Relaxed structures: Co3Zn

Films of Co3Zn with (11-20) faces were cut to different thicknesses. Each has the bulk's composition, and bare surfaces. Indices refer to the conventional cell of the ordered crystal (R-3m). On the cubic axes of the simpler crystal in which Co and Zn aren't told apart, (11-20) is of the type {110}. The in-plane lattice was held at the bulk's, and all atoms relaxed.

Co3Zn (R-3m), spin-polarized, relaxed in r2SCAN:
{"group": "R-3m", "cell": {"a": 2.523, "c": 24.839}, "sites": [["Co", "3a", 0, 0, 0], ["Co", "6c", 0, 0, 0.253], ["Zn", "3b", 0, 0, 0.5]]}

The (11-20) surface of Co3Zn (R-3m), 3.8 Å film, spin-polarized, relaxed in PBEsol:
12
Lattice="8.2276 0.0006 0 -0.7602 4.2637 0 0 0 15.501" pbc="T T F"
Zn 4.114 0 6.391
Co 1.795 1.075 6.647
Co -0.38 2.132 6.629
Co 5.672 3.19 6.647
Co 0 0 7.75
Co 6.047 1.083 7.75
Zn 3.734 2.132 7.75
Co 1.42 3.182 7.75
Co 1.795 1.075 8.854
Co -0.38 2.132 8.872
Co 5.672 3.19 8.854
Zn 4.114 0 9.11

The (11-20) surface of Co3Zn (R-3m), 3.8 Å film, spin-polarized, relaxed in r2SCAN:
12
Lattice="8.4049 0.0196 0 -0.7668 4.3005 0 0 0 15.501" pbc="T T F"
Zn 4.202 0.01 6.382
Co 1.833 1.074 6.638
Co 5.805 3.246 6.638
Co -0.383 2.15 6.656
Co 0 0 7.75
Co 6.159 1.099 7.75
Zn 3.819 2.16 7.75
Co 1.479 3.221 7.75
Co -0.383 2.15 8.844
Co 1.833 1.074 8.863
Co 5.805 3.246 8.863
Zn 4.202 0.01 9.119

The (11-20) surface of Co3Zn (R-3m), 5.0 Å film, spin-polarized, relaxed in PBEsol:
16
Lattice="8.2276 0.0006 0 -0.7602 4.2637 0 0 0 16.7515" pbc="T T F"
Zn 4.114 0 6.326
Co 1.773 1.083 6.695
Co -0.38 2.132 6.685
Co 5.694 3.181 6.695
Zn 3.734 2.132 7.634
Co 0 0 7.727
Co 6.025 1.037 7.686
Co 1.443 3.227 7.686
Co -0.38 2.132 9.025
Zn 4.114 0 9.117
Co 1.823 1.095 9.065
Co 5.645 3.169 9.065
Co 0 0 10.067
Co 6.074 1.049 10.056
Co 1.393 3.215 10.056
Zn 3.734 2.132 10.426

The (11-20) surface of Co3Zn (R-3m), 5.0 Å film, spin-polarized, relaxed in r2SCAN:
16
Lattice="8.4049 0.0196 0 -0.7668 4.3005 0 0 0 16.7515" pbc="T T F"
Zn 4.202 0.01 6.337
Co 1.817 1.077 6.722
Co -0.383 2.15 6.69
Co 5.821 3.243 6.722
Zn 3.819 2.16 7.613
Co 0 0 7.746
Co 6.156 1.06 7.659
Co 1.482 3.26 7.659
Co -0.383 2.15 9.006
Zn 4.202 0.01 9.138
Co 1.865 1.11 9.093
Co 5.773 3.21 9.093
Co 6.205 1.093 10.03
Co 1.433 3.227 10.03
Co 0 0 10.061
Zn 3.819 2.16 10.414

The (11-20) surface of Co3Zn (R-3m), 6.3 Å film, spin-polarized, relaxed in PBEsol:
20
Lattice="8.2276 0.0006 0 -0.7602 4.2637 0 0 0 18.002" pbc="T T F"
Zn 4.114 0 6.334
Co 1.767 1.053 6.673
Co -0.38 2.132 6.669
Co 5.7 3.211 6.673
Zn 3.734 2.132 7.614
Co 0 0 7.744
Co 6.041 1.067 7.736
Co 1.426 3.198 7.736
Zn 4.114 0 9.001
Co 1.82 1.088 9.001
Co -0.38 2.132 9.001
Co 5.647 3.177 9.001
Co 0 0 10.258
Co 6.041 1.067 10.266
Co 1.426 3.198 10.266
Zn 3.734 2.132 10.388
Co 1.767 1.053 11.329
Co -0.38 2.132 11.333
Co 5.7 3.211 11.329
Zn 4.114 0 11.668

The (11-20) surface of Co3Zn (R-3m), 6.3 Å film, spin-polarized, relaxed in r2SCAN:
20
Lattice="8.4049 0.0196 0 -0.7668 4.3005 0 0 0 18.002" pbc="T T F"
Zn 4.202 0.01 6.358
Co 1.802 1.053 6.681
Co -0.383 2.15 6.688
Co 5.836 3.267 6.681
Zn 3.819 2.16 7.603
Co 6.17 1.078 7.719
Co 1.468 3.242 7.719
Co 0 0 7.782
Zn 4.202 0.01 9.001
Co 1.858 1.132 9.001
Co -0.383 2.15 9.001
Co 5.78 3.188 9.001
Co 0 0 10.22
Co 6.17 1.078 10.283
Co 1.468 3.242 10.283
Zn 3.819 2.16 10.399
Co 1.802 1.053 11.321
Co -0.383 2.15 11.314
Co 5.836 3.267 11.321
Zn 4.202 0.01 11.644

The (11-20) surface of Co3Zn (R-3m), 7.5 Å film, spin-polarized, relaxed in PBEsol:
24
Lattice="8.2276 0.0006 0 -0.7602 4.2637 0 0 0 19.2524" pbc="T T F"
Zn 4.114 0 6.298
Co 1.771 1.054 6.689
Co -0.38 2.132 6.684
Co 5.697 3.211 6.689
Zn 3.734 2.132 7.585
Co 0 0 7.746
Co 6.042 1.072 7.707
Co 1.425 3.192 7.707
Zn 4.114 0 8.978
Co 1.804 1.078 9.03
Co -0.38 2.132 9.016
Co 5.663 3.187 9.03
Co 0 0 10.236
Co 6.043 1.055 10.222
Co 1.424 3.21 10.222
Zn 3.734 2.132 10.275
Co 1.805 1.06 11.546
Co -0.38 2.132 11.506
Co 5.662 3.204 11.546
Zn 4.114 0 11.668
Co 0 0 12.569
Co 6.077 1.079 12.564
Co 1.391 3.185 12.564
Zn 3.734 2.132 12.954

The (11-20) surface of Co3Zn (R-3m), 7.5 Å film, spin-polarized, relaxed in r2SCAN:
24
Lattice="8.4049 0.0196 0 -0.7668 4.3005 0 0 0 19.2524" pbc="T T F"
Zn 4.202 0.01 6.313
Co 1.803 1.047 6.7
Co -0.383 2.15 6.704
Co 5.835 3.273 6.7
Zn 3.819 2.16 7.563
Co 6.171 1.09 7.689
Co 1.467 3.23 7.689
Co 0 0 7.791
Zn 4.202 0.01 8.978
Co 1.852 1.121 9.044
Co -0.383 2.15 9.028
Co 5.786 3.199 9.044
Co 0 0 10.224
Co 6.169 1.048 10.208
Co 1.469 3.272 10.208
Zn 3.819 2.16 10.275
Co -0.383 2.15 11.461
Co 1.85 1.08 11.564
Co 5.788 3.24 11.564
Zn 4.202 0.01 11.689
Co 0 0 12.548
Co 6.218 1.123 12.553
Co 1.42 3.197 12.553
Zn 3.819 2.16 12.939
